Relaxed structures: CaAg2ZnF8

One point defect at a time was put into CaAg2ZnF8: Ag vacancy; Cu interstitial. The perfect cell has 24 atoms. Its lattice was held, and the atoms relaxed.

A neutral Ag vacancy in CaAg2ZnF8 (C2/m), 24-atom cell, relaxed in r2SCAN:
23
Lattice="-4.7565 4.9812 -0.0844 5.2135 4.9782 -0.0061 4.5944 -0.4916 -6.8768" pbc="T T T"
F 3.206 3.09 -6.702
Ca 4.618 5.012 -6.728
Ag 2.324 2.175 -5.167
F 5.881 3.994 -5.174
F 3.711 0.628 -5.098
F 0.922 3.695 -5.075
F 3.79 5.434 -4.716
F 1.318 1.281 -3.697
Zn 5.107 4.691 -3.557
Zn 0.012 4.787 -3.487
F 3.946 8.358 -3.453
F 1.168 6.171 -3.262
F 3.435 3.276 -3.043
Ag 2.869 7.337 -2.077
F 1.424 8.907 -2.117
F 4.323 5.817 -1.978
F -1.174 5.725 -1.911
Ag 2.396 2.364 -1.676
F 1.046 3.828 -1.728
F 2.091 6.434 -0.433
F 1.426 1.441 -0.291
F -0.478 7.743 -0.196
Ca 0.313 9.75 -0.123

A neutral Ag vacancy in CaAg2ZnF8 (C2/m), 24-atom cell, relaxed in PBEsol:
23
Lattice="-4.7465 4.9706 -0.0842 5.2215 4.9865 0.027 4.5696 -0.5048 -6.8537" pbc="T T T"
F 3.202 3.08 -6.662
Ca 4.585 5.033 -6.661
Ag 2.32 2.15 -5.152
F 3.7 0.614 -5.092
F 0.922 3.66 -5.069
F 5.836 3.987 -5.139
F 3.783 5.474 -4.666
F 1.324 1.255 -3.689
Zn 5.087 4.692 -3.518
Zn 0.025 4.757 -3.455
F 3.951 8.356 -3.408
F 1.184 6.139 -3.258
F 3.434 3.271 -3.037
F 1.424 8.893 -2.087
Ag 2.864 7.331 -2.039
F -1.148 5.726 -1.871
F 4.314 5.812 -1.932
Ag 2.401 2.358 -1.666
F 1.057 3.813 -1.723
F 2.074 6.444 -0.397
F 1.428 1.431 -0.284
F -0.476 7.762 -0.159
Ca 0.342 9.741 -0.093

A neutral Cu interstitial in CaAg2ZnF8 (C2/m), 24-atom cell, spin-polarized, relaxed in r2SCAN:
25
Lattice="-4.7565 4.9812 -0.0844 5.2135 4.9782 -0.0061 4.5944 -0.4916 -6.8768" pbc="T T T"
Ca 5.317 8.949 -6.899
Ca 4.645 4.961 -6.844
F 3.728 7.374 -6.799
F 6.242 6.584 -6.651
F 6.008 4.073 -5.169
F 3.626 0.175 -5.117
Ag 2.448 2.039 -5.063
Ag 2.431 7.233 -5.128
F 1.137 3.796 -4.875
F 3.83 5.607 -4.787
F 3.784 3.161 -3.806
F 1.056 6.403 -3.807
Zn -0.044 4.841 -3.51
Zn 5.05 4.653 -3.445
F 0.862 1.368 -3.047
F -1.015 3.191 -3.027
F 1.328 8.724 -2.105
F -0.935 5.842 -1.992
Ag 2.429 6.779 -1.956
Ag 2.746 2.801 -1.854
F 1.221 4.451 -1.787
F 4.042 5.231 -1.653
Cu -0.007 2.36 -1.632
F 1.12 1.551 -0.324
F -0.88 3.381 -0.275

A neutral Cu interstitial in CaAg2ZnF8 (C2/m), 24-atom cell, spin-polarized, relaxed in PBEsol:
25
Lattice="-4.7465 4.9706 -0.0842 5.2215 4.9865 0.027 4.5696 -0.5048 -6.8537" pbc="T T T"
Ca 4.669 4.933 -6.809
F 3.709 7.352 -6.776
Ca 5.267 8.939 -6.837
F 6.236 6.573 -6.615
F 3.62 0.198 -5.083
Ag 2.431 2.049 -5.051
F 5.991 4.041 -5.122
Ag 2.427 7.192 -5.103
F 1.113 3.803 -4.884
F 3.838 5.573 -4.782
F 3.745 3.156 -3.737
F 1.08 6.412 -3.727
Zn -0.027 4.846 -3.49
Zn 5.032 4.638 -3.409
F 0.837 1.344 -3.053
F -1.008 3.201 -3.014
F 1.32 8.712 -2.047
F -0.922 5.835 -1.95
Ag 2.467 6.82 -1.912
Ag 2.707 2.757 -1.825
F 1.256 4.445 -1.779
Cu -0.006 2.351 -1.632
F 4.013 5.239 -1.629
F 1.113 1.524 -0.332
F -0.841 3.381 -0.263
